Relaxed structures: BaCuZrO4

In BaCuZrO4 at 8 GPa, every Zr atom was replaced by Ti, Sn or Hf. Each began in the structure of BaCuZrO4, and the atoms and the lattice relaxed at 8 GPa within its symmetry.

BaCuSnO4 (I4mm), at 8 GPa, relaxed in PBEsol (VASP):
{"group": "I4mm", "cell": {"a": 3.763, "c": 12.692}, "sites": [["Ba", "2a", 0, 0, 0.6436], ["Cu", "2a", 0, 0, 0.9841], ["O", "4b", 0, 0.5, 0.2791], ["O", "4b", 0, 0.5, 0.48], ["Sn", "2a", 0, 0, 0.3542]]}

BaCuHfO4 (I4mm), at 8 GPa, relaxed in PBEsol (VASP):
{"group": "I4mm", "cell": {"a": 3.73, "c": 12.601}, "sites": [["Ba", "2a", 0, 0, 0.6453], ["Cu", "2a", 0, 0, 0.9808], ["Hf", "2a", 0, 0, 0.3539], ["O", "4b", 0, 0.5, 0.2809], ["O", "4b", 0, 0.5, 0.4791]]}
